Relaxed structures: Li4PtPdGa2

In Li4PtPdGa2, one Ga atom in 8 (next to 4 Li, 1 Pd and 3 Pt) was replaced by Si or Ge. All runs used one cell of 32 atoms, in which the atoms and the lattice relaxed.

Li4PtPdGa2 (R3m), relaxed in PBE (VASP):
{"group": "R3m", "cell": {"a": 4.299, "c": 21.083}, "sites": [["Ga", "3a", 0, 0, 0.376], ["Ga", "3a", 0, 0, 0.8741], ["Li", "3a", 0, 0, 0.1245], ["Li", "3a", 0, 0, 0.2489], ["Li", "3a", 0, 0, 0.6255], ["Li", "3a", 0, 0, 0.751], ["Pd", "3a", 0, 0, 0.9997], ["Pt", "3a", 0, 0, 0.5003]]}

Si substituting for Ga (next to 4 Li, 1 Pd and 3 Pt) in Li4PtPdGa2 (R3m), 1 in 8, relaxed in PBE (VASP):
{"group": "R3m", "cell": {"a": 8.566, "c": 21.01}, "sites": [["Ga", "3a", 0, 0, 0.6241], ["Ga", "9b", 0.0017, 0.5009, 0.6235], ["Ga", "9b", 0.1675, 0.3349, 0.4596], ["Li", "3a", 0, 0, 0.2483], ["Li", "3a", 0, 0, 0.3746], ["Li", "3a", 0, 0, 0.7514], ["Li", "3a", 0, 0, 0.8752], ["Li", "9b", 0.0012, 0.5006, 0.3738], ["Li", "9b", 0.0039, 0.502, 0.7514], ["Li", "9b", 0.1672, 0.3344, 0.5822], ["Li", "9b", 0.1673, 0.3346, 0.2094], ["Pd", "3a", 0, 0, 0.0053], ["Pd", "9b", 0.0007, 0.5004, 0.0004], ["Pt", "3a", 0, 0, 0.4996], ["Pt", "9b", 0.1739, 0.3478, 0.8312], ["Si", "3a", 0, 0, 0.1269]]}

Ge substituting for Ga (next to 4 Li, 1 Pd and 3 Pt) in Li4PtPdGa2 (R3m), 1 in 8, relaxed in PBE (VASP):
{"group": "R3m", "cell": {"a": 8.595, "c": 21.061}, "sites": [["Ga", "3a", 0, 0, 0.376], ["Ga", "9b", 0.0015, 0.5008, 0.8736], ["Ga", "9b", 0.1672, 0.3345, 0.7096], ["Ge", "3a", 0, 0, 0.8743], ["Li", "3a", 0, 0, 0.1249], ["Li", "3a", 0, 0, 0.2484], ["Li", "3a", 0, 0, 0.6257], ["Li", "3a", 0, 0, 0.7517], ["Li", "9b", 0.0009, 0.5005, 0.1242], ["Li", "9b", 0.0021, 0.501, 0.7511], ["Li", "9b", 0.1669, 0.3337, 0.9591], ["Li", "9b", 0.1672, 0.3345, 0.5821], ["Pd", "3a", 0, 0, 0.9984], ["Pd", "9b", 0.1669, 0.3338, 0.3329], ["Pt", "3a", 0, 0, 0.5005], ["Pt", "9b", 0.0045, 0.5022, 0.5008]]}
